NbPd8 (I4/mmm)

The starting structure is a calculated one from the Open Quantum Materials Database.

How was it computed?
The geometry is from r2SCAN (our DFT code, 500 eV cutoff) under symmetry constraints. Single-point runs followed with the hybrid HSE06 (our DFT code). Values from PBEsol (our DFT code) and the machine-learned potential SevenNet-l3i5 follow a separate relaxation.

Computing times, on virtual CPUs of a shared AMD EPYC server
Method | k-points | One run
r2SCAN (our DFT code) | 9×9×9 | 70 s on 1 CPU
r2SCAN (VASP) | 9×9×9 | not given
PBEsol (our DFT code) | 9×9×9 | 51 s on 1 CPU
TM (VASP) | 9×9×9 | not given
r2SCAN+D3(BJ)-ATM (our DFT code) | 9×9×9 | 76 s on 1 CPU
HSE06 (our DFT code) | 9×9×9 | 3.4 min on 16 CPUs
SevenNet-l3i5 | n/a | under 1 s on 1 CPU
One run is the wall time to compute the 9-atom cell from scratch, at fixed geometry with those k-points, plus any analysis of its bands, orbitals and charges, which differs between methods.

HSE06 tends to make a metal's bands too wide and its moments too large, so a GGA is often nearer to measurement. The density of states is a broadened average over interpolated bands, and can be 20% or more from the value at the Fermi level itself.

Where are the atoms?
The crystal is tetragonal (I4/mmm). Its primitive cell in fractional coordinates:
a, b, c = 6.187, 6.187, 6.187 Å; α, β, γ = 95.81°, 95.81°, 142.88°
Nb 0 0 0
Pd 0.3362 0.3362 0.6725
Pd 0.6638 0.6638 0.3275
Pd 0.3362 0.6638 0
Pd 0.6638 0.3362 0
Pd 0 0.3295 0.3295
Pd 0 0.6705 0.6705
Pd 0.3295 0 0.3295
Pd 0.6705 0 0.6705

What does the calculation predict?
Property | Method and value
Formation energy (eV/atom) | r2SCAN gives −0.307, PBEsol gives −0.306, SevenNet-l3i5 gives −0.296
Volume per atom (Å³) | r2SCAN gives 15.06, PBEsol gives 14.71, SevenNet-l3i5 gives 15.64
Bulk modulus (GPa) | PBEsol gives 212, SevenNet-l3i5 gives 187
Density of states at E_F (states/eV per atom) | r2SCAN gives 0.71, HSE06 gives 0.41, PBEsol gives 0.80
Shear modulus (GPa) | PBEsol gives 76, SevenNet-l3i5 gives 53
Debye temperature from elasticity (K) | PBEsol gives 346, SevenNet-l3i5 gives 294

It has no band gap in r2SCAN, and the states at the Fermi level are mainly Pd d. It has none in HSE06 either.

What is known of its stability?
At 0 K, PBEsol finds no imaginary vibration at the zone centre.